Relaxed structures: K5AuP2

Films of K5AuP2 with (11-20) faces were cut to different thicknesses. Each has the bulk's composition, and bare surfaces. Indices refer to the conventional cell of the ordered crystal (R-3m). The in-plane lattice was held at the bulk's, and all atoms relaxed.

K5AuP2 (R-3m), relaxed in PBEsol:
{"group": "R-3m", "cell": {"a": 5.565, "c": 26.259}, "sites": [["Au", "3b", 0, 0, 0.5], ["K", "3a", 0, 0, 0], ["K", "6c", 0, 0, 0.1308], ["K", "6c", 0, 0, 0.2829], ["P", "6c", 0, 0, 0.4092]]}

The (11-20) surface of K5AuP2 (R-3m), 5.6 Å film, relaxed in PBEsol:
16
Lattice="9.3244 -0.0006 0 -3.321 9.0491 0 0 0 15.7824" pbc="T T F"
K 0.655 1.633 6.159
K 5.348 7.416 6.159
K 4.566 2.9 6.268
K 1.437 6.148 6.268
K -1.661 4.525 6.652
Au 4.662 0 7.226
P 6.879 0.818 7.256
P -0.876 8.23 7.256
P 0.784 3.706 8.526
P 5.219 5.343 8.526
Au 3.002 4.524 8.556
K 0 0 9.13
K 3.098 1.624 9.514
K 2.906 7.425 9.514
K 7.008 2.891 9.623
K -1.005 6.157 9.623

The (11-20) surface of K5AuP2 (R-3m), 8.3 Å film, relaxed in PBEsol:
24
Lattice="9.3244 -0.0006 0 -3.321 9.0491 0 0 0 18.5649" pbc="T T F"
K 0.662 1.603 6.102
K 5.341 7.446 6.102
Au 4.662 0 6.531
K 4.405 3.077 6.612
K -1.661 4.525 6.561
K 1.599 5.971 6.612
P 6.841 0.969 6.654
P -0.837 8.08 6.654
K 0 0 9.282
K 3.168 1.044 9.282
K 7.047 2.654 9.282
P 0.827 3.583 9.282
Au 3.002 4.524 9.282
P 5.176 5.465 9.282
K -1.044 6.394 9.282
K 2.835 8.004 9.282
P 6.841 0.969 11.911
P -0.837 8.08 11.911
Au 4.662 0 12.034
K 4.405 3.077 11.953
K -1.661 4.525 12.004
K 1.599 5.971 11.953
K 0.662 1.603 12.463
K 5.341 7.446 12.463

The (11-20) surface of K5AuP2 (R-3m), 11.1 Å film, relaxed in PBEsol:
32
Lattice="9.3244 -0.0006 0 -3.321 9.0491 0 0 0 21.3473" pbc="T T F"
K 0.665 1.673 6.02
K 5.339 7.375 6.02
K 4.49 3.057 6.489
K 1.513 5.992 6.489
Au 4.662 0 6.678
P 6.871 0.91 6.818
P -0.868 8.138 6.818
K -1.661 4.525 6.873
K 0 0 8.86
P 0.817 3.601 8.926
P 5.186 5.448 8.926
Au 3.002 4.524 9.066
K 3.216 1.14 9.346
K 2.787 7.909 9.346
K 6.976 2.598 9.518
K -0.973 6.45 9.518
K 0.688 1.926 11.829
K 5.316 7.123 11.829
K 4.448 3.384 12.002
K 1.556 5.664 12.002
Au 4.662 0 12.282
P 6.847 0.923 12.421
P -0.843 8.125 12.421
K -1.661 4.525 12.487
K 0 0 14.474
P 0.793 3.613 14.529
P 5.21 5.435 14.529
Au 3.002 4.524 14.669
K 3.174 1.467 14.859
K 2.829 7.581 14.859
K 6.999 2.851 15.327
K -0.996 6.198 15.327

The (11-20) surface of K5AuP2 (R-3m), 13.9 Å film, relaxed in PBEsol:
40
Lattice="9.3244 -0.0006 0 -3.321 9.0491 0 0 0 24.1297" pbc="T T F"
K 0.622 1.654 6.048
K 5.382 7.394 6.048
K 4.476 3.057 6.491
K 1.528 5.991 6.491
Au 4.662 0 6.608
P 6.876 0.9 6.717
P -0.872 8.149 6.717
K -1.661 4.525 6.867
K 0 0 9.064
P 0.789 3.652 9.105
P 5.215 5.396 9.105
Au 3.002 4.524 9.165
K 3.174 1.146 9.284
K 2.829 7.902 9.284
K 6.943 2.541 9.385
K -0.94 6.507 9.385
Au 4.662 0 12.065
P 6.892 0.83 12.065
K 0.652 1.891 12.065
K 4.371 3.328 12.065
K -1.661 4.525 12.065
K 1.632 5.72 12.065
K 5.352 7.158 12.065
P -0.889 8.218 12.065
K 6.943 2.541 14.745
K -0.94 6.507 14.745
K 3.174 1.146 14.846
K 2.829 7.902 14.846
P 0.789 3.652 15.024
Au 3.002 4.524 14.965
P 5.215 5.396 15.024
K 0 0 15.065
K -1.661 4.525 17.263
P 6.876 0.9 17.412
P -0.872 8.149 17.412
Au 4.662 0 17.522
K 4.476 3.057 17.639
K 1.528 5.991 17.639
K 0.622 1.654 18.082
K 5.382 7.394 18.082
